Computed properties of SrSb2HfO6 (R3)

SrSb2HfO6 was modelled from SrBi2HfO6 (R3) by replacing Bi by Sb.

How was it computed?
The geometry is from r2SCAN (our DFT code, 500 eV cutoff) under symmetry constraints. Values from the hybrid HSE06 (our DFT code), PBEsol (our DFT code) and the machine-learned potential MACE-MPA-0 follow a separate relaxation.

Computing times, on virtual CPUs of a shared AMD EPYC server
Method | k-points | One run
r2SCAN (our DFT code) | 5×5×5 | 66 s on 1 CPU
PBEsol (our DFT code) | 5×5×5 | 46 s on 1 CPU
SCAN (VASP) | 5×5×5 | not given
mBEEF (VASP) | 5×5×5 | not given
HSE06 (our DFT code) | 4×4×4 | 1.8 min on 2 CPUs
HISS (our DFT code) | 3×3×3 | 89 s on 1 CPU
MACE-MPA-0 | n/a | under 1 s on 1 CPU
One run is the wall time to compute the 10-atom cell from scratch, at fixed geometry with those k-points, plus any analysis of its bands, orbitals and charges, which differs between methods. Semilocal runs correct the energies, forces and stresses of HSE06 (our DFT code) and HISS (our DFT code) for a coarse k-mesh, and a single run's time leaves them out.

Spin-orbit coupling is left out of the properties listed below, though the crystal holds Sb.

Where are the atoms?
The crystal is trigonal, R3 (No. 146, hexagonal axes), with a = 6.136 Å, c = 16.736 Å. Its sites are O 9b (0.1446, 0.3117, 0.1336), 9b (0.0554, 0.5606, 0.2773); Sr 3a (0, 0, 0.0093); Hf 3a (0, 0, 0.5147); Sb 3a (0, 0, 0.2016), 3a (0, 0, 0.6879). Sr has 6 O at 2.35 to 2.66 Å; Hf has 6 O at 2.05 to 2.19 Å; Sb has 3 O at 1.97 to 2.01 Å.

What is known of its stability?
At 0 K, r2SCAN finds no imaginary vibration at the zone centre. mBEEF in the program VASP and the hybrid HISS in our DFT code relax the crystal into a higher symmetry, or very nearly so.

What does the calculation predict?
Property | r2SCAN | HSE06 | PBEsol | MACE-MPA-0
Band gap (eV) | 3.77 | 4.65 | 3.14 | n/a
Formation energy (eV/atom) | −2.390 | −2.252 | −2.254 | −2.413
Volume per atom (Å³) | 18.19 | 18.44 | 16.94 | 17.82
Mean static permittivity | n/a | n/a | 9.8 | n/a
Bulk modulus (GPa) | n/a | n/a | 27 | 45
Harmonic-mean electron mass (m_e) | 0.794 | n/a | 0.849 | n/a
Long-wavelength refractive index | n/a | n/a | 2.07 | n/a
Shear modulus (GPa) | n/a | n/a | 18 | 19

In r2SCAN the gap is indirect; the valence edge is mainly O p.